Relaxed structures: Cd3Zn3SSe5

In Cd3Zn3SSe5, every Zn atom was replaced by Mg or Hg. Each began in the structure of Cd3Zn3SSe5, and the atoms and the lattice relaxed within its symmetry.

Cd3Zn3SSe5 (P3m1), relaxed in PBEsol (VASP):
{"group": "P3m1", "cell": {"a": 4.092, "c": 20.417}, "sites": [["Cd", "1a", 0, 0, 0.4889], ["Cd", "1a", 0, 0, 0.8261], ["Cd", "1c", "2/3", "1/3", 0.0063], ["S", "1a", 0, 0, 0.3656], ["Se", "1a", 0, 0, 0.0583], ["Se", "1a", 0, 0, 0.6976], ["Se", "1c", "2/3", "1/3", 0.2148], ["Se", "1c", "2/3", "1/3", 0.5411], ["Se", "1c", "2/3", "1/3", 0.8784], ["Zn", "1a", 0, 0, 0.1777], ["Zn", "1c", "2/3", "1/3", 0.3347], ["Zn", "1c", "2/3", "1/3", 0.6605]]}

Cd3Zn3SSe5 (P3m1), relaxed in M06-SX (VASP):
{"group": "P3m1", "cell": {"a": 4.104, "c": 20.558}, "sites": [["Cd", "1a", 0, 0, 0.4889], ["Cd", "1a", 0, 0, 0.8257], ["Cd", "1c", "2/3", "1/3", 0.0063], ["S", "1a", 0, 0, 0.3658], ["Se", "1a", 0, 0, 0.0587], ["Se", "1a", 0, 0, 0.6976], ["Se", "1c", "2/3", "1/3", 0.2149], ["Se", "1c", "2/3", "1/3", 0.5413], ["Se", "1c", "2/3", "1/3", 0.8786], ["Zn", "1a", 0, 0, 0.1777], ["Zn", "1c", "2/3", "1/3", 0.3342], ["Zn", "1c", "2/3", "1/3", 0.6603]]}

Cd3Zn3SSe5 (P3m1), relaxed in HSE06 (VASP):
{"group": "P3m1", "cell": {"a": 4.138, "c": 20.583}, "sites": [["Cd", "1a", 0, 0, 0.4897], ["Cd", "1a", 0, 0, 0.8267], ["Cd", "1c", "2/3", "1/3", 0.0065], ["S", "1a", 0, 0, 0.3661], ["Se", "1a", 0, 0, 0.0574], ["Se", "1a", 0, 0, 0.698], ["Se", "1c", "2/3", "1/3", 0.2144], ["Se", "1c", "2/3", "1/3", 0.5408], ["Se", "1c", "2/3", "1/3", 0.8781], ["Zn", "1a", 0, 0, 0.1772], ["Zn", "1c", "2/3", "1/3", 0.3344], ["Zn", "1c", "2/3", "1/3", 0.6606]]}

Cd3Zn3SSe5 (P3m1), relaxed in vdW-DF-cx (SIESTA):
{"group": "P3m1", "cell": {"a": 4.147, "c": 20.647}, "sites": [["Cd", "1a", 0, 0, 0.4889], ["Cd", "1a", 0, 0, 0.8264], ["Cd", "1c", "2/3", "1/3", 0.0063], ["S", "1a", 0, 0, 0.366], ["Se", "1a", 0, 0, 0.0574], ["Se", "1a", 0, 0, 0.6981], ["Se", "1c", "2/3", "1/3", 0.2148], ["Se", "1c", "2/3", "1/3", 0.5404], ["Se", "1c", "2/3", "1/3", 0.8782], ["Zn", "1a", 0, 0, 0.1776], ["Zn", "1c", "2/3", "1/3", 0.3354], ["Zn", "1c", "2/3", "1/3", 0.6605]]}

Cd3Mg3SSe5 (P3m1), relaxed in PBEsol (VASP):
{"group": "P3m1", "cell": {"a": 4.231, "c": 20.571}, "sites": [["Cd", "1a", 0, 0, 0.4916], ["Cd", "1a", 0, 0, 0.83], ["Cd", "1c", "2/3", "1/3", 0.0039], ["Mg", "1a", 0, 0, 0.175], ["Mg", "1c", "2/3", "1/3", 0.339], ["Mg", "1c", "2/3", "1/3", 0.6633], ["S", "1a", 0, 0, 0.3688], ["Se", "1a", 0, 0, 0.0495], ["Se", "1a", 0, 0, 0.7017], ["Se", "1c", "2/3", "1/3", 0.2139], ["Se", "1c", "2/3", "1/3", 0.5378], ["Se", "1c", "2/3", "1/3", 0.8756]]}

Cd3Mg3SSe5 (P3m1), relaxed in M06-SX (VASP):
{"group": "P3m1", "cell": {"a": 4.228, "c": 20.671}, "sites": [["Cd", "1a", 0, 0, 0.4914], ["Cd", "1a", 0, 0, 0.8292], ["Cd", "1c", "2/3", "1/3", 0.0042], ["Mg", "1a", 0, 0, 0.1753], ["Mg", "1c", "2/3", "1/3", 0.3379], ["Mg", "1c", "2/3", "1/3", 0.6631], ["S", "1a", 0, 0, 0.3683], ["Se", "1a", 0, 0, 0.051], ["Se", "1a", 0, 0, 0.701], ["Se", "1c", "2/3", "1/3", 0.2138], ["Se", "1c", "2/3", "1/3", 0.5388], ["Se", "1c", "2/3", "1/3", 0.876]]}

Cd3Mg3SSe5 (P3m1), relaxed in vdW-DF-cx (SIESTA):
{"group": "P3m1", "cell": {"a": 4.28, "c": 20.811}, "sites": [["Cd", "1a", 0, 0, 0.4914], ["Cd", "1a", 0, 0, 0.8301], ["Cd", "1c", "2/3", "1/3", 0.0035], ["Mg", "1a", 0, 0, 0.1748], ["Mg", "1c", "2/3", "1/3", 0.3393], ["Mg", "1c", "2/3", "1/3", 0.6635], ["S", "1a", 0, 0, 0.369], ["Se", "1a", 0, 0, 0.0493], ["Se", "1a", 0, 0, 0.7018], ["Se", "1c", "2/3", "1/3", 0.214], ["Se", "1c", "2/3", "1/3", 0.5378], ["Se", "1c", "2/3", "1/3", 0.8755]]}

Cd3Hg3SSe5 (P3m1), relaxed in PBEsol (VASP):
{"group": "P3m1", "cell": {"a": 4.297, "c": 21.052}, "sites": [["Cd", "1a", 0, 0, 0.4952], ["Cd", "1a", 0, 0, 0.8329], ["Cd", "1c", "2/3", "1/3", 0.0005], ["Hg", "1a", 0, 0, 0.1689], ["Hg", "1c", "2/3", "1/3", 0.34], ["Hg", "1c", "2/3", "1/3", 0.6633], ["S", "1a", 0, 0, 0.3746], ["Se", "1a", 0, 0, 0.0425], ["Se", "1a", 0, 0, 0.7072], ["Se", "1c", "2/3", "1/3", 0.2129], ["Se", "1c", "2/3", "1/3", 0.5371], ["Se", "1c", "2/3", "1/3", 0.8749]]}

Cd3Hg3SSe5 (P3m1), relaxed in M06-SX (VASP):
{"group": "P3m1", "cell": {"a": 4.321, "c": 21.138}, "sites": [["Cd", "1a", 0, 0, 0.496], ["Cd", "1a", 0, 0, 0.8332], ["Cd", "1c", "2/3", "1/3", 0.0006], ["Hg", "1a", 0, 0, 0.1685], ["Hg", "1c", "2/3", "1/3", 0.3389], ["Hg", "1c", "2/3", "1/3", 0.6635], ["S", "1a", 0, 0, 0.3751], ["Se", "1a", 0, 0, 0.0421], ["Se", "1a", 0, 0, 0.7076], ["Se", "1c", "2/3", "1/3", 0.2123], ["Se", "1c", "2/3", "1/3", 0.5372], ["Se", "1c", "2/3", "1/3", 0.875]]}

Cd3Hg3SSe5 (P3m1), relaxed in HSE06 (VASP):
{"group": "P3m1", "cell": {"a": 4.332, "c": 21.177}, "sites": [["Cd", "1a", 0, 0, 0.4958], ["Cd", "1a", 0, 0, 0.833], ["Cd", "1c", "2/3", "1/3", 0.001], ["Hg", "1a", 0, 0, 0.1691], ["Hg", "1c", "2/3", "1/3", 0.3386], ["Hg", "1c", "2/3", "1/3", 0.6637], ["S", "1a", 0, 0, 0.3746], ["Se", "1a", 0, 0, 0.0427], ["Se", "1a", 0, 0, 0.707], ["Se", "1c", "2/3", "1/3", 0.2121], ["Se", "1c", "2/3", "1/3", 0.5373], ["Se", "1c", "2/3", "1/3", 0.875]]}

Cd3Hg3SSe5 (P3m1), relaxed in vdW-DF-cx (SIESTA):
{"group": "P3m1", "cell": {"a": 4.346, "c": 21.302}, "sites": [["Cd", "1a", 0, 0, 0.4945], ["Cd", "1a", 0, 0, 0.8332], ["Cd", "1c", "2/3", "1/3", 0.9999], ["Hg", "1a", 0, 0, 0.1685], ["Hg", "1c", "2/3", "1/3", 0.3412], ["Hg", "1c", "2/3", "1/3", 0.6632], ["S", "1a", 0, 0, 0.3746], ["Se", "1a", 0, 0, 0.0421], ["Se", "1a", 0, 0, 0.7077], ["Se", "1c", "2/3", "1/3", 0.2135], ["Se", "1c", "2/3", "1/3", 0.5368], ["Se", "1c", "2/3", "1/3", 0.8747]]}
